Crystal record: Pt2NiPdTe8 (P-1)

This crystal was built from PtNiS4 (C2/m) by replacing 50% of the Ni by Pd in an ordered pattern, then replacing S by Te.

Method
We optimised the atoms and lattice with plane-wave r2SCAN+rVV10 in our DFT code, keeping the symmetry. We then ran the hybrid HSE06 (our DFT code) on the result. For comparison we relaxed it with rVV10 (our DFT code).

Computing times, on virtual CPUs of a shared AMD EPYC server
Method | k-points | One run
r2SCAN+rVV10 (our DFT code) | 6×6×5 | 2.5 min on 2 CPUs
r2SCAN+rVV10 (VASP) | 6×6×5 | not given
rVV10 (our DFT code) | 6×6×5 | 1.7 min on 2 CPUs
r2SCAN (our DFT code) | 6×6×5 | 87 s on 2 CPUs
HSE12 (our DFT code) | 3×3×3 | 1.8 min on 2 CPUs
HSE06 (our DFT code) | 6×6×5 | 81 s on 12 CPUs
PBEsol+DMFT (w2dynamics) | 6×6×4 | not given
One run is the wall time to compute the 12-atom cell from scratch, at fixed geometry with those k-points, plus any analysis of its bands, orbitals and charges, which differs between methods. DMFT's k-points and times are for primitive cells, which can have fewer atoms, and one run covers its bands and all the iterations of its loop.

The properties listed below are for a state with no moment on Ni. HSE06 tends to make a metal's bands too wide and its moments too large, so a GGA is often nearer to measurement. The density of states is a broadened average over interpolated bands, and can be 20% or more from the value at the Fermi level itself.

Structure
Triclinic, P-1 (No. 2), with a = 6.591 Å, b = 6.614 Å, c = 8.016 Å, α = 72.4°, β = 72.4°, γ = 63.1°
Te 2i (0.206, 0.535, 0.064), 2i (0.196, 0.552, 0.563), 2i (0.291, 0.966, 0.195), 2i (0.707, 0.033, 0.325)
Pd 1a (0, 0, 0)
Ni 1b (0, 0, 1/2)
Pt 2i (0.500, 0.499, 0.253)

Properties
Property | Method and value
Formation energy (eV/atom) | r2SCAN+rVV10 gives −0.356, rVV10 gives −0.286
Volume per atom (Å³) | r2SCAN+rVV10 gives 24.28, rVV10 gives 25.86
Bulk modulus (GPa) | rVV10 gives 54
Density of states within 0.4 eV of E_F (states/eV per atom) | r2SCAN+rVV10 gives 0.43, HSE06 gives 0.36, rVV10 gives 0.49
Shear modulus (GPa) | rVV10 gives 26
Highest phonon at Γ (cm⁻¹) | rVV10 gives 193

It has no band gap in r2SCAN+rVV10. It has none in HSE06 either. Dynamical mean-field theory (PBEsol+DMFT in w2dynamics; U = 8.9 eV and J = 0.93 eV on Ni d; U = 5.2 eV and J = 0.7 eV on Pd d; a static U of 2 eV on Te p) describes the paramagnet at 600 K. Such results depend on U and J, and some true Mott insulators stay metals. The paramagnet is a Fermi liquid. It has a mass enhancement of 1.0 and no large unscreened d moment.

Stability
At 0 K, rVV10 finds no imaginary vibration at the zone centre.